Relaxed structures: Ca5Ag

One point defect at a time was put into Ca5Ag: Ca vacancy (10-fold site); Ag interstitial. The perfect cell has 36 atoms. Its lattice was held, and the atoms relaxed.

Ca5Ag (C2/m), relaxed in PBEsol:
{"group": "C2/m", "cell": {"a": 13.018, "b": 3.777, "c": 9.295, "beta": 112.64}, "sites": [["Ag", "2c", 0, 0, 0.5], ["Ca", "2a", 0, 0, 0], ["Ca", "4i", 0.1281, 0.5, 0.3714], ["Ca", "4i", 0.1725, 0.5, 0.7893]]}

A neutral Ca vacancy (10-fold site) in Ca5Ag (C2/m), 36-atom cell, relaxed in r2SCAN:
35
Lattice="3.1718 5.7482 8.7136 3.1718 -5.7482 8.7136 13.2339 0 -0.3164" pbc="T T T"
Ca 0.072 0 0.029
Ca 3.63 0 1.765
Ca 13.758 -1.86 3.052
Ca 7.076 0 3.061
Ca 13.758 1.86 3.052
Ag 4.797 -1.853 4.098
Ag 4.797 1.853 4.098
Ag 11.522 0 4.16
Ca 9.379 -1.914 5.3
Ca 9.379 1.914 5.3
Ca 5.837 0 6.559
Ca 12.77 -1.908 6.689
Ca 12.77 1.908 6.689
Ca 6.244 -3.848 6.806
Ca 6.244 3.848 6.806
Ca 16.347 -1.915 8.422
Ca 16.347 1.915 8.422
Ca 9.677 0 8.542
Ca 9.833 -3.839 8.557
Ca 9.833 3.839 8.557
Ca 13.334 0 10.332
Ca 13.461 -3.826 10.388
Ca 6.704 -1.9 10.387
Ca 6.704 1.9 10.387
Ca 13.461 3.826 10.388
Ca 16.784 0 11.702
Ca 10.106 -1.932 11.835
Ca 10.106 1.932 11.835
Ag 14.779 -2.001 12.907
Ag 8.002 0 12.918
Ag 14.779 2.001 12.907
Ca 12.662 0 13.971
Ca 6.03 -1.947 14.172
Ca 6.03 1.947 14.172
Ca 16.074 0 15.398

A neutral Ca vacancy (10-fold site) in Ca5Ag (C2/m), 36-atom cell, relaxed in PBEsol:
35
Lattice="3.1266 5.6654 8.51 3.1266 -5.6654 8.51 13.0147 0 -0.2978" pbc="T T T"
Ca 0.052 0 0.03
Ca 3.579 0 1.702
Ca 13.576 -1.827 2.981
Ca 6.969 0 2.987
Ca 13.576 1.827 2.981
Ag 4.705 -1.826 4.026
Ag 4.705 1.826 4.026
Ag 11.333 0 4.065
Ca 9.199 -1.884 5.199
Ca 9.199 1.884 5.199
Ca 5.766 0 6.435
Ca 12.557 -1.877 6.541
Ca 12.557 1.877 6.541
Ca 6.114 -3.793 6.638
Ca 6.114 3.793 6.638
Ca 16.088 -1.886 8.228
Ca 16.088 1.886 8.228
Ca 9.67 -3.784 8.358
Ca 9.548 0 8.359
Ca 9.67 3.784 8.358
Ca 13.259 -3.771 10.15
Ca 13.152 0 10.112
Ca 13.259 3.771 10.15
Ca 6.627 -1.873 10.153
Ca 6.627 1.873 10.153
Ca 16.551 0 11.415
Ca 9.983 -1.908 11.55
Ca 9.983 1.908 11.55
Ag 14.545 -1.973 12.606
Ag 7.889 0 12.629
Ag 14.545 1.973 12.606
Ca 12.422 0 13.664
Ca 5.897 -1.901 13.858
Ca 5.897 1.901 13.858
Ca 15.788 0 15.036

A neutral Ag interstitial in Ca5Ag (C2/m), 36-atom cell, relaxed in r2SCAN:
37
Lattice="3.1718 5.7482 8.7136 3.1718 -5.7482 8.7136 13.2339 0 -0.3164" pbc="T T T"
Ca 3.575 0.016 1.763
Ca 13.622 1.916 2.912
Ca 13.656 -1.906 2.99
Ca 7.008 0.001 3.108
Ag 11.537 0.002 4.135
Ag 4.854 -1.9 4.23
Ag 4.894 1.916 4.248
Ca 9.419 -1.927 5.274
Ca 9.423 1.916 5.306
Ca 2.792 0.012 5.432
Ca 12.869 1.916 6.51
Ca 12.815 -1.892 6.688
Ca 6.218 -3.832 6.786
Ca 6.168 0 6.755
Ca 6.168 3.832 6.755
Ca 16.367 1.916 8.408
Ca 9.631 -0.074 8.543
Ca 9.631 3.906 8.543
Ca 9.787 -3.832 8.553
Ca 3.198 -1.913 8.71
Ca 3.198 5.745 8.71
Ag 11.652 1.916 9.198
Ca 13.392 -3.832 10.351
Ca 13.463 -0.064 10.385
Ca 13.463 3.896 10.385
Ca 6.747 -1.932 10.477
Ca 6.702 1.916 10.468
Ca 16.828 -0.01 11.704
Ca 10.18 -1.917 11.821
Ca 10.128 1.916 11.814
Ag 14.709 -1.918 12.848
Ag 8.026 -0.017 12.943
Ag 14.807 1.916 12.991
Ca 12.591 0.011 13.988
Ca 5.964 -1.928 14.146
Ca 5.968 1.916 14.178
Ca 15.987 -0.024 15.402

A neutral Ag interstitial in Ca5Ag (C2/m), 36-atom cell, relaxed in PBEsol:
37
Lattice="3.1266 5.6654 8.51 3.1266 -5.6654 8.51 13.0147 0 -0.2978" pbc="T T T"
Ca 3.535 0.017 1.727
Ca 13.44 1.888 2.822
Ca 13.471 -1.877 2.916
Ca 6.929 -0.001 3.022
Ag 11.349 0.005 4.033
Ag 4.774 -1.869 4.144
Ag 4.824 1.888 4.151
Ca 9.235 -1.9 5.175
Ca 9.243 1.888 5.211
Ca 2.723 0.015 5.322
Ca 12.661 1.888 6.33
Ca 12.585 -1.858 6.546
Ca 6.097 -3.777 6.638
Ca 6.054 0.002 6.6
Ca 6.054 3.775 6.6
Ca 16.104 1.888 8.227
Ca 9.626 -3.777 8.36
Ca 9.461 -0.075 8.356
Ca 9.461 3.852 8.356
Ca 3.153 -1.882 8.503
Ca 3.153 5.659 8.503
Ag 11.475 1.888 8.972
Ca 13.199 -3.777 10.117
Ca 6.662 -1.905 10.237
Ca 13.274 -0.057 10.157
Ca 6.619 1.888 10.232
Ca 13.274 3.834 10.157
Ca 16.597 -0.011 11.426
Ca 10.056 -1.888 11.532
Ca 9.992 1.888 11.546
Ag 14.475 -1.894 12.543
Ag 7.901 -0.02 12.654
Ag 14.568 1.888 12.684
Ca 12.361 0.011 13.685
Ca 5.849 -1.904 13.832
Ca 5.844 1.888 13.869
Ca 15.712 -0.03 15.056
